Relaxed structures: GeSi3O8

Biaxial strain was applied to GeSi3O8 in the (001) plane. Positive strain is tensile. Indices refer to the conventional cell of the ordered crystal (C2). On the tetragonal axes of the simpler crystal in which Si and Ge aren't told apart, (001) is of the type {001}. The atoms and the rest of the lattice relaxed, so that the only stress is the imposed one.

GeSi3O8 (C2), -1.6% biaxial strain in the (001) plane, relaxed in PBEsol (VASP):
{"group": "C2", "cell": {"a": 7.001, "b": 6.996, "c": 6.996, "beta": 90.21}, "sites": [["Ge", "2a", 0, 0.6905, 0], ["O", "4c", 0.0461, 0.8226, 0.7944], ["O", "4c", 0.0623, 0.1838, 0.6829], ["O", "4c", 0.1748, 0.4473, 0.432], ["O", "4c", 0.194, 0.5445, 0.056], ["Si", "2b", 0, 0.3121, 0.5], ["Si", "4c", 0.1888, 0.0005, 0.747]]}

GeSi3O8 (C2), -0.8% biaxial strain in the (001) plane, relaxed in PBEsol (VASP):
{"group": "C2", "cell": {"a": 7.058, "b": 7.053, "c": 7.003, "beta": 90.23}, "sites": [["Ge", "2a", 0, 0.6929, 0], ["O", "4c", 0.0489, 0.8252, 0.7962], ["O", "4c", 0.0666, 0.1815, 0.6805], ["O", "4c", 0.1718, 0.4439, 0.4289], ["O", "4c", 0.1921, 0.5479, 0.0566], ["Si", "2b", 0, 0.3094, 0.5], ["Si", "4c", 0.1916, 0.0004, 0.7475]]}

GeSi3O8 (C2), +0.8% biaxial strain in the (001) plane, relaxed in PBEsol (VASP):
{"group": "C2", "cell": {"a": 7.172, "b": 7.167, "c": 7.018, "beta": 90.29}, "sites": [["Ge", "2a", 0, 0.6982, 0], ["O", "4c", 0.0547, 0.8306, 0.8001], ["O", "4c", 0.0756, 0.1768, 0.6751], ["O", "4c", 0.1655, 0.4366, 0.4223], ["O", "4c", 0.1883, 0.5549, 0.0581], ["Si", "2b", 0, 0.3036, 0.5], ["Si", "4c", 0.1974, 0.0003, 0.7484]]}

GeSi3O8 (C2), +1.6% biaxial strain in the (001) plane, relaxed in PBEsol (VASP):
{"group": "C2", "cell": {"a": 7.229, "b": 7.224, "c": 7.027, "beta": 90.31}, "sites": [["Ge", "2a", 0, 0.701, 0], ["O", "4c", 0.0576, 0.8334, 0.8022], ["O", "4c", 0.0805, 0.1743, 0.6719], ["O", "4c", 0.162, 0.4327, 0.4183], ["O", "4c", 0.1865, 0.5587, 0.0589], ["Si", "2b", 0, 0.3005, 0.5], ["Si", "4c", 0.2004, 0.0002, 0.7489]]}

GeSi3O8 (C2), +1.6% biaxial strain in the (001) plane, other dimensions held, relaxed in PBEsol (VASP):
{"group": "C2", "cell": {"a": 7.229, "b": 7.224, "c": 7.011, "beta": 90.26}, "sites": [["Ge", "2a", 0, 0.7005, 0], ["O", "4c", 0.0573, 0.8332, 0.8018], ["O", "4c", 0.0799, 0.1745, 0.6725], ["O", "4c", 0.1623, 0.4332, 0.4189], ["O", "4c", 0.1867, 0.5582, 0.0585], ["Si", "2b", 0, 0.3008, 0.5], ["Si", "4c", 0.2, 0.0002, 0.7489]]}
